Crystal record: SnSiGe5C (Cm)

This crystal was derived from SnSi6C (Cm; itself made from Si by substitution) by replacing 83.3% of the Si by Ge in an ordered pattern.

r2SCAN: meta-GGA DFT (our DFT code), gave the structure
PBEsol: plane-wave DFT (our DFT code), relaxed for itself
PET-OMAD-S: machine-learned potential, relaxed for itself

Computing times, on virtual CPUs of a shared AMD EPYC server
Method | k-points | One run
r2SCAN (our DFT code) | 7×7×4 | 92 s on 1 CPU
PBEsol (our DFT code) | 7×7×4 | 55 s on 1 CPU
r2SCAN+SOC (our DFT code) | 7×7×4 | 86 s on 2 CPUs
HSE06 (our DFT code) | 4×4×3 | 79 s on 1 CPU
HISS (our DFT code) | 4×4×3 | 1.8 min on 1 CPU
HSE06 (VASP) | 4×4×2 | not given
PET-OMAD-S | n/a | under 1 s on 1 CPU
One run is the wall time to compute the 8-atom cell from scratch, at fixed geometry with those k-points, plus any analysis of its bands, orbitals and charges, which differs between methods. Semilocal runs correct the energies, forces and stresses of HSE06 (our DFT code) and HISS (our DFT code) for a coarse k-mesh, and a single run's time leaves them out.

The formation energy's elemental references include diamond-cubic C. The hardness isn't simulated, but is estimated as 0.151 times the shear modulus, by Teter's empirical rule. In tests on known covalent crystals, that was typically within 20% of the measured hardness, and at times 50% off. It leaves out the hardening of real samples by alloying, dopants and other defects.

Property | r2SCAN | PBEsol | PET-OMAD-S
Formation energy (eV/atom) | 0.308 | 0.292 | 0.279
Volume per atom (Å³) | 20.55 | 20.39 | 20.31
Bulk modulus (GPa) | n/a | 78 | 78
Vickers hardness estimate (GPa) | n/a | 7.2 | 6.2

It has no band gap in r2SCAN. It has none in HSE06 or HISS either.

At 0 K, r2SCAN finds no imaginary vibration at the zone centre. In r2SCAN it is unstable against its elements.

The crystal is monoclinic (Cm). Its primitive cell in JSON:
{"lattice_angstrom": [[6.3552, -1.9291, 0.0021], [6.3552, 1.9291, 0.0021], [-1.1538, 0.0, 6.7059]], "species": ["C", "Ge", "Ge", "Ge", "Ge", "Ge", "Si", "Sn"], "fractional": [[0.9374, 0.9374, 0.3168], [0.1914, 0.1914, 0.086], [0.0979, 0.0979, 0.3747], [0.646, 0.646, 0.8755], [0.8716, 0.8716, 0.5649], [0.3866, 0.3866, 0.1761], [0.681, 0.681, 0.544], [0.438, 0.438, 0.8119]]}